Relaxed structures: In3GaAl4P8

One point defect at a time was put into In3GaAl4P8: P vacancy (site 2 of 8); P vacancy (site 3 of 8). The perfect cell has 32 atoms. Its lattice was held, and the atoms relaxed.

In3GaAl4P8 (Pm), relaxed in r2SCAN (VASP):
{"group": "Pm", "cell": {"a": 6.876, "b": 3.965, "c": 13.072, "beta": 90.09}, "sites": [["Al", "1b", 0.1604, 0.5, 0.7495], ["Al", "1b", 0.1653, 0.5, 0.2499], ["Al", "1b", 0.8344, 0.5, 0.005], ["Al", "1b", 0.8354, 0.5, 0.4941], ["Ga", "1a", 0.671, 0, 0.2507], ["In", "1a", 0.3299, 0, 0.0024], ["In", "1a", 0.3327, 0, 0.5], ["In", "1a", 0.6725, 0, 0.7513], ["P", "1a", 0.3197, 0, 0.6949], ["P", "1a", 0.3344, 0, 0.1975], ["P", "1a", 0.6808, 0, 0.4337], ["P", "1a", 0.6819, 0, 0.946], ["P", "1b", 0.1471, 0.5, 0.9315], ["P", "1b", 0.1524, 0.5, 0.4297], ["P", "1b", 0.8347, 0.5, 0.188], ["P", "1b", 0.8475, 0.5, 0.6758]]}

In3GaAl4P8 (Pm), relaxed in PBEsol (VASP):
{"group": "Pm", "cell": {"a": 6.857, "b": 3.959, "c": 13.038, "beta": 90.1}, "sites": [["Al", "1b", 0.161, 0.5, 0.7494], ["Al", "1b", 0.1651, 0.5, 0.2496], ["Al", "1b", 0.8342, 0.5, 0.0052], ["Al", "1b", 0.8346, 0.5, 0.494], ["Ga", "1a", 0.6705, 0, 0.2504], ["In", "1a", 0.3301, 0, 0.0024], ["In", "1a", 0.3328, 0, 0.5002], ["In", "1a", 0.673, 0, 0.7515], ["P", "1a", 0.3208, 0, 0.6948], ["P", "1a", 0.3349, 0, 0.1972], ["P", "1a", 0.6799, 0, 0.4333], ["P", "1a", 0.6816, 0, 0.9458], ["P", "1b", 0.1479, 0.5, 0.9318], ["P", "1b", 0.1531, 0.5, 0.43], ["P", "1b", 0.8335, 0.5, 0.1885], ["P", "1b", 0.8469, 0.5, 0.676]]}

A neutral P vacancy (site 2 of 8) in In3GaAl4P8 (Pm), 32-atom cell, spin-polarized, relaxed in r2SCAN (VASP):
31
Lattice="-6.8761 3.9646 -0.0057 6.8761 3.9646 0.0057 -0.0107 -3.9646 -13.0723" pbc="T T T"
In -2.388 0.028 -13.07
In 4.488 -0.028 -13.064
Al 1.089 1.982 -13.015
Al 0.861 -1.982 -12.717
P 1.139 1.982 -10.619
P -2.238 -0.008 -10.528
P 4.638 0.008 -10.523
Al -0.907 -1.982 -10.082
Ga -4.502 -0.133 -9.774
Ga 2.374 0.133 -9.768
Al -1.124 1.982 -9.791
P 5.961 1.982 -7.628
P 2.259 0.019 -7.394
P -1.024 1.982 -7.447
P 2.259 3.946 -7.394
In -2.204 -0.06 -6.572
Al -5.682 1.982 -6.623
Al 1.157 1.982 -6.605
In -2.204 4.025 -6.572
P 0.999 1.982 -4.232
P 1.051 5.947 -4.223
P 4.64 3.946 -3.994
P -2.236 3.983 -4
Al -1.157 1.982 -3.287
Al -1.115 5.947 -3.275
In 2.207 3.934 -3.193
In -4.669 3.995 -3.199
P -1.15 1.982 -0.902
P -1.06 5.947 -0.899
P 2.047 3.883 -0.614
P -4.829 4.046 -0.62

A neutral P vacancy (site 2 of 8) in In3GaAl4P8 (Pm), 32-atom cell, spin-polarized, relaxed in PBEsol (VASP) (doubtful):
31
Lattice="-6.8572 3.9587 -0.0058 6.8572 3.9587 0.0058 -0.0109 -3.9587 -13.0381" pbc="T T T"
Al 1.093 1.979 -12.985
Al 0.843 -1.979 -12.63
P 1.156 1.979 -10.59
P -2.227 -0.012 -10.511
P 4.63 0.012 -10.505
Al -0.889 -1.979 -10.085
Al -1.117 1.979 -9.774
Ga -4.469 -0.125 -9.747
Ga 2.388 0.125 -9.742
P 5.942 1.979 -7.623
P 2.261 0.018 -7.379
P -1.03 1.979 -7.424
P 2.261 3.941 -7.379
In -2.194 -0.066 -6.553
Al -5.665 1.979 -6.603
Al 1.158 1.979 -6.596
In -2.194 4.025 -6.553
P 0.99 1.979 -4.224
P 1.053 5.938 -4.203
P 4.613 3.937 -3.984
P -2.244 3.98 -3.989
Al -1.166 1.979 -3.28
Al -1.116 5.938 -3.264
In 2.191 3.921 -3.177
In -4.666 3.997 -3.183
P -1.145 1.979 -0.895
P -1.063 5.938 -0.891
P 2.032 3.862 -0.606
P -4.825 4.056 -0.611
In 4.479 3.934 0
In -2.378 3.983 -0.005

A neutral P vacancy (site 3 of 8) in In3GaAl4P8 (Pm), 32-atom cell, relaxed in r2SCAN (VASP):
31
Lattice="-6.8761 3.9646 -0.0057 6.8761 3.9646 0.0057 -0.0107 -3.9646 -13.0723" pbc="T T T"
Al 1.049 1.982 -13
Al 1.441 -1.982 -12.865
P -2.292 -0.025 -10.574
P 4.584 0.025 -10.569
P 1.115 1.982 -10.604
P 1.154 -1.982 -10.545
Al -1.177 1.982 -9.861
Al -1.167 -1.982 -9.801
Ga -4.579 -0.03 -9.808
Ga 2.297 0.03 -9.802
P -1.09 1.982 -7.476
P 2.173 0.014 -7.386
P 5.814 1.982 -7.434
P 2.173 3.951 -7.386
Al -5.754 1.982 -6.618
Al 1.081 1.982 -6.601
In -2.31 -0.001 -6.535
In -2.31 3.966 -6.535
P 0.977 1.982 -4.186
P 1.014 5.947 -4.233
P -2.262 3.998 -3.952
P 4.614 3.931 -3.947
Al -1.225 1.982 -3.4
In -4.696 3.959 -3.204
In 2.18 3.97 -3.198
Al -1.099 5.947 -3.188
P -1.108 5.947 -0.838
P -4.67 3.932 -0.678
P 2.206 3.997 -0.673
In -2.075 3.625 -0.15
In 4.801 4.305 -0.145

A neutral P vacancy (site 3 of 8) in In3GaAl4P8 (Pm), 32-atom cell, relaxed in PBEsol (VASP):
31
Lattice="-6.8572 3.9587 -0.0058 6.8572 3.9587 0.0058 -0.0109 -3.9587 -13.0381" pbc="T T T"
Al 1.051 1.979 -12.969
Al 1.42 -1.979 -12.842
P -2.283 -0.029 -10.575
P 4.574 0.029 -10.569
P 1.123 1.979 -10.575
P 1.16 -1.979 -10.51
Al -1.172 1.979 -9.855
Al -1.16 -1.979 -9.777
Ga -4.557 -0.033 -9.787
Ga 2.3 0.033 -9.781
P -1.096 1.979 -7.469
P 2.176 0.019 -7.371
P 5.787 1.979 -7.407
P 2.176 3.94 -7.371
Al -5.732 1.979 -6.612
Al 1.071 1.979 -6.575
In -2.3 0.007 -6.502
In -2.3 3.951 -6.502
P 0.942 1.979 -4.156
P 1.016 5.938 -4.227
P 4.597 3.932 -3.927
P -2.26 3.985 -3.933
Al -1.239 1.979 -3.26
In -4.689 3.961 -3.207
In 2.168 3.956 -3.201
Al -1.1 5.938 -3.188
P -1.11 5.938 -0.832
P -4.644 3.922 -0.686
P 2.213 3.996 -0.68
In -2.067 3.623 -0.171
In 4.79 4.294 -0.166
